Relaxed structures: Sc3Al2N5

A uniaxial stress strained Sc3Al2N5 along [100]. Positive strain is tensile. Indices refer to the conventional cell of the ordered crystal (C2/m). On the cubic axes of the simpler crystal in which Al and Sc aren't told apart, [100] is of the type <332>. The atoms and the rest of the lattice relaxed, so that the only stress is the imposed one.

Sc3Al2N5 (C2/m), -0.75% uniaxial strain along [100], relaxed in PBEsol (Quantum ESPRESSO):
{"group": "C2/m", "cell": {"a": 9.998, "b": 3.049, "c": 7.484, "beta": 118.45}, "sites": [["Al", "4i", 0.2028, 0, 0.3058], ["N", "2a", 0, 0, 0], ["N", "4i", 0.1105, 0.5, 0.4017], ["N", "4i", 0.2053, 0, 0.793], ["Sc", "2c", 0, 0, 0.5], ["Sc", "4i", 0.0987, 0.5, 0.8983]]}

Sc3Al2N5 (C2/m), +0.75% uniaxial strain along [100], relaxed in PBEsol (Quantum ESPRESSO):
{"group": "C2/m", "cell": {"a": 10.149, "b": 3.044, "c": 7.49, "beta": 118.93}, "sites": [["Al", "4i", 0.203, 0, 0.3065], ["N", "2a", 0, 0, 0], ["N", "4i", 0.1108, 0.5, 0.4021], ["N", "4i", 0.2053, 0, 0.7933], ["Sc", "2c", 0, 0, 0.5], ["Sc", "4i", 0.0989, 0.5, 0.8996]]}

Sc3Al2N5 (C2/m), +1.5% uniaxial strain along [100], relaxed in PBEsol (Quantum ESPRESSO):
{"group": "C2/m", "cell": {"a": 10.224, "b": 3.042, "c": 7.496, "beta": 119.17}, "sites": [["Al", "4i", 0.2031, 0, 0.3068], ["N", "2a", 0, 0, 0], ["N", "4i", 0.1109, 0.5, 0.4022], ["N", "4i", 0.2053, 0, 0.7934], ["Sc", "2c", 0, 0, 0.5], ["Sc", "4i", 0.099, 0.5, 0.9003]]}

Sc3Al2N5 (C2/m), +1.5% uniaxial strain along [100], other dimensions held, relaxed in PBEsol (Quantum ESPRESSO):
{"group": "C2/m", "cell": {"a": 10.224, "b": 3.047, "c": 7.513, "beta": 119.04}, "sites": [["Al", "4i", 0.2033, 0, 0.307], ["N", "2a", 0, 0, 0], ["N", "4i", 0.1109, 0.5, 0.4021], ["N", "4i", 0.2052, 0, 0.7933], ["Sc", "2c", 0, 0, 0.5], ["Sc", "4i", 0.099, 0.5, 0.9002]]}
